Relaxed structures: Nb2Co2In

Superlattices of Nb2Co2In and Nb2Co2Ga were built with (100) interfaces. Each has n planes of In and then n of Ga, and n was varied. Indices refer to the conventional cell of the ordered crystal (P4/mbm). Each stands free: its atoms and lattice relaxed, so the two kinds of layer share one in-plane lattice. The two pure crystals are given unstrained, in the same structure.

Nb4Co4InGa (P4/m), 1 + 1 superlattice, unstable to distortion according to a learned potential, relaxed in PBEsol (VASP):
{"group": "P4/m", "cell": {"a": 6.865, "c": 3.058}, "sites": [["Co", "4k", 0.1253, 0.3716, 0.5], ["Ga", "1b", 0, 0, 0.5], ["In", "1d", 0.5, 0.5, 0.5], ["Nb", "4j", 0.1598, 0.6834, 0]]}

Nb4Co4InGa (Pmc21), 2 + 2 superlattice, unstable to distortion according to a learned potential, relaxed in PBEsol (VASP):
{"group": "Pmc2_1", "cell": {"a": 3.057, "b": 13.739, "c": 6.86}, "sites": [["Co", "2b", 0.5, 0.0594, 0.8744], ["Co", "2b", 0.5, 0.1846, 0.1292], ["Co", "2b", 0.5, 0.3082, 0.6252], ["Co", "2b", 0.5, 0.4359, 0.3728], ["Ga", "2b", 0.5, 0.1206, 0.4992], ["In", "2b", 0.5, 0.3709, 0.0006], ["Nb", "2a", 0, 0.0384, 0.1753], ["Nb", "2a", 0, 0.2027, 0.8161], ["Nb", "2a", 0, 0.28, 0.3399], ["Nb", "2a", 0, 0.4601, 0.6672]]}

Nb2Co2Ga (P4/mbm), unstable to distortion according to a learned potential, relaxed in PBEsol (VASP):
{"group": "P4/mbm", "cell": {"a": 6.739, "c": 3.067}, "sites": [["Co", "4h", 0.1274, 0.3726, 0.5], ["Ga", "2b", 0, 0, 0.5], ["Nb", "4g", 0.1748, 0.6748, 0]]}
